Computed properties of CsK3Cd2Hg2Sb4 (P2/m)

CsK3Cd2Hg2Sb4 was built from CsK3Hg4Sb4 (P2/m; itself made from KHgSb by substitution) by making a 2 + 2 superlattice of Hg and Cd (001) planes ({0001} on the underlying hexagonal axes).

PBE: plane-wave DFT (VASP), gave the structure
PET-MAD-S 1.6+D3(BJ): machine-learned potential, relaxed for itself

Computing times, on virtual CPUs of a shared server
Method | k-points | One run
PBE (VASP) | 5×3×1 | 5.1 min on 6 CPUs
PET-MAD-S 1.6+D3(BJ) | n/a | under 1 s on 1 CPU
One run is the wall time to compute the 24-atom cell from scratch, at fixed geometry with those k-points, plus any analysis of its bands, orbitals and charges, which differs between methods.

Monoclinic, P2/m (No. 10), with a = 8.490 Å, b = 4.904 Å, c = 21.832 Å, β = 90.4°
K 1a (0, 0, 0), 1c (0, 0, 1/2), 2m (0.001, 0, 0.2501), 2n (0.500, 1/2, 0.2497)
Sb 2n (0.163, 1/2, 0.6246), 2n (0.163, 1/2, 0.1251), 2m (0.335, 0, 0.3662), 2m (0.667, 0, 0.1306)
Cs 1e (1/2, 1/2, 0), 1h (1/2, 1/2, 1/2)
Cd 2n (0.168, 1/2, 0.3673), 2m (0.330, 0, 0.6328)
Hg 2n (0.833, 1/2, 0.1353), 2m (0.331, 0, 0.1339)

Formation energy (eV/atom): PBE gives −0.381, PET-MAD-S 1.6+D3(BJ) gives −0.482
Volume per atom (Å³): PBE gives 37.87, PET-MAD-S 1.6+D3(BJ) gives 34.78
Bulk modulus (GPa): PET-MAD-S 1.6+D3(BJ) gives 25

It has no band gap in PBE.

At 0 K, PET-MAD-S 1.6+D3(BJ) finds no imaginary vibration in a supercell of 48 atoms.